Relaxed structures: Zn3InAlO6

In Zn3InAlO6 at 10 GPa, every Zn atom was replaced by Mg or Cd. Each began in the structure of Zn3InAlO6, and the atoms and the lattice relaxed at 10 GPa within its symmetry.

Mg3InAlO6 (R3m), at 10 GPa, relaxed in PBEsol (VASP):
{"group": "R3m", "cell": {"a": 3.253, "c": 40.066}, "sites": [["Al", "3a", 0, 0, 0.9968], ["In", "3a", 0, 0, 0.1356], ["Mg", "3a", 0, 0, 0.2622], ["Mg", "3a", 0, 0, 0.7335], ["Mg", "3a", 0, 0, 0.8691], ["O", "3a", 0, 0, 0.083], ["O", "3a", 0, 0, 0.192], ["O", "3a", 0, 0, 0.311], ["O", "3a", 0, 0, 0.6865], ["O", "3a", 0, 0, 0.8124], ["O", "3a", 0, 0, 0.9178]]}

Cd3InAlO6 (R3m), at 10 GPa, relaxed in PBEsol (VASP):
{"group": "R3m", "cell": {"a": 3.355, "c": 44.685}, "sites": [["Al", "3a", 0, 0, 0.9978], ["Cd", "3a", 0, 0, 0.1311], ["Cd", "3a", 0, 0, 0.2655], ["Cd", "3a", 0, 0, 0.7304], ["In", "3a", 0, 0, 0.865], ["O", "3a", 0, 0, 0.0836], ["O", "3a", 0, 0, 0.1999], ["O", "3a", 0, 0, 0.3138], ["O", "3a", 0, 0, 0.6826], ["O", "3a", 0, 0, 0.8175], ["O", "3a", 0, 0, 0.9131]]}
